Relaxed structures: NbSnS4

In NbSnS4, one Sn atom in 4 was replaced by Al or Ga. All runs used one cell of 24 atoms, in which the atoms and the lattice relaxed.

NbSnS4 (P-3m1), relaxed in r2SCAN+D3(BJ) (VASP):
{"group": "P-3m1", "cell": {"a": 3.522, "c": 11.755}, "sites": [["Nb", "1b", 0, 0, 0.5], ["S", "2d", "1/3", "2/3", 0.1284], ["S", "2d", "1/3", "2/3", 0.624], ["Sn", "1a", 0, 0, 0]]}

NbSnS4 (P-3m1), relaxed in PBE+D3(BJ) (GPAW):
{"group": "P-3m1", "cell": {"a": 3.502, "c": 11.462}, "sites": [["Nb", "1b", 0, 0, 0.5], ["S", "2d", "1/3", "2/3", 0.1338], ["S", "2d", "1/3", "2/3", 0.6284], ["Sn", "1a", 0, 0, 0]]}

NbSnS4 (P-3m1), relaxed in optB88-vdW (CP2K):
{"group": "P-3m1", "cell": {"a": 3.573, "c": 11.642}, "sites": [["Nb", "1b", 0, 0, 0.5], ["S", "2d", "1/3", "2/3", 0.1324], ["S", "2d", "1/3", "2/3", 0.6251], ["Sn", "1a", 0, 0, 0]]}

Al substituting for Sn in NbSnS4 (P-3m1), 1 in 4, relaxed in r2SCAN+D3(BJ) (VASP):
{"group": "P-3m1", "cell": {"a": 6.981, "c": 11.487}, "sites": [["Al", "1a", 0, 0, 0], ["Nb", "1b", 0, 0, 0.5], ["Nb", "3f", 0, 0.5, 0.5], ["S", "2d", "1/3", "2/3", 0.3717], ["S", "2d", "1/3", "2/3", 0.867], ["S", "6i", 0.1599, 0.3198, 0.126], ["S", "6i", 0.1666, 0.3331, 0.628], ["Sn", "3e", 0, 0.5, 0]]}

Al substituting for Sn in NbSnS4 (P-3m1), 1 in 4, relaxed in PBE+D3(BJ) (GPAW):
{"group": "P-3m1", "cell": {"a": 6.934, "c": 11.266}, "sites": [["Al", "1a", 0, 0, 0], ["Nb", "1b", 0, 0, 0.5], ["Nb", "3f", 0, 0.5, 0.5], ["S", "2d", "1/3", "2/3", 0.3677], ["S", "2d", "1/3", "2/3", 0.8621], ["S", "6i", 0.1594, 0.3188, 0.1305], ["S", "6i", 0.1666, 0.3331, 0.632], ["Sn", "3e", 0, 0.5, 0]]}

Al substituting for Sn in NbSnS4 (P-3m1), 1 in 4, relaxed in optB88-vdW (CP2K):
{"group": "P-3m1", "cell": {"a": 7.063, "c": 11.466}, "sites": [["Al", "1a", 0, 0, 0], ["Nb", "1b", 0, 0, 0.5], ["Nb", "3f", 0, 0.5, 0.5], ["S", "2d", "1/3", "2/3", 0.371], ["S", "2d", "1/3", "2/3", 0.8638], ["S", "6i", 0.1585, 0.3171, 0.1283], ["S", "6i", 0.1665, 0.3331, 0.6285], ["Sn", "3e", 0, 0.5, 0]]}

Ga substituting for Sn in NbSnS4 (P-3m1), 1 in 4, relaxed in r2SCAN+D3(BJ) (VASP):
{"group": "P-3m1", "cell": {"a": 6.991, "c": 11.507}, "sites": [["Ga", "1a", 0, 0, 0], ["Nb", "1b", 0, 0, 0.5], ["Nb", "3f", 0, 0.5, 0.5], ["S", "2d", "1/3", "2/3", 0.3722], ["S", "2d", "1/3", "2/3", 0.8673], ["S", "6i", 0.1621, 0.3241, 0.1271], ["S", "6i", 0.1666, 0.3332, 0.6275], ["Sn", "3e", 0, 0.5, 0]]}

Ga substituting for Sn in NbSnS4 (P-3m1), 1 in 4, relaxed in optB88-vdW (CP2K):
{"group": "P-3m1", "cell": {"a": 7.076, "c": 11.5}, "sites": [["Ga", "1a", 0, 0, 0], ["Nb", "1b", 0, 0, 0.5], ["Nb", "3f", 0, 0.5, 0.5], ["S", "2d", "1/3", "2/3", 0.3717], ["S", "2d", "1/3", "2/3", 0.8644], ["S", "6i", 0.1615, 0.323, 0.1301], ["S", "6i", 0.1666, 0.3332, 0.6279], ["Sn", "3e", 0, 0.5, 0]]}
